Relaxed structures: Np2Rh2In

Films of Np2Rh2In with (100) faces were cut to different thicknesses. Each has the bulk's composition, and bare surfaces. Indices refer to the conventional cell of the ordered crystal (P4/mbm). The in-plane lattice was held at the bulk's, and all atoms relaxed.

Np2Rh2In (P4/mbm), spin-polarized, relaxed in PBEsol:
{"group": "P4/mbm", "cell": {"a": 7.468, "c": 3.562}, "sites": [["In", "2a", 0, 0, 0], ["Np", "4h", 0.1585, 0.6585, 0.5], ["Rh", "4g", 0.1432, 0.3568, 0]]}

The (100) surface of Np2Rh2In (P4/mbm), 3.7 Å film, spin-polarized, relaxed in PBEsol:
5
Lattice="7.468 0 0 0 3.5625 0 0 0 15.366" pbc="T T F"
Np 4.692 1.781 6.372
Rh 2.511 0 7.07
In 0 0 7.683
Rh 4.957 0 8.296
Np 2.776 1.781 8.994

The (100) surface of Np2Rh2In (P4/mbm), 7.5 Å film, spin-polarized, relaxed in PBEsol:
10
Lattice="7.468 0 0 0 3.5625 0 0 0 19.1013" pbc="T T F"
Np 4.759 1.781 6.585
Rh 2.733 0 6.829
In 0.028 0 7.561
Rh 4.878 0 8.745
Np 2.537 1.781 8.93
Np 6.271 1.781 10.172
Rh 1.144 0 10.356
In 3.762 0 11.54
Rh 6.467 0 12.272
Np 1.025 1.781 12.516

The (100) surface of Np2Rh2In (P4/mbm), 11.2 Å film, spin-polarized, relaxed in PBEsol:
15
Lattice="7.468 0 0 0 3.5625 0 0 0 22.8365" pbc="T T F"
Np 4.733 1.781 6.605
Rh 2.706 0 6.82
In 7.459 0 7.549
Rh 4.853 0 8.753
Np 2.48 1.781 8.921
Np 6.297 1.781 10.204
Rh 1.039 0 10.343
In 3.734 0 11.418
Rh 6.429 0 12.494
Np 1.171 1.781 12.633
Np 4.988 1.781 13.915
Rh 2.615 0 14.084
In 0.008 0 15.287
Rh 4.762 0 16.017
Np 2.735 1.781 16.231
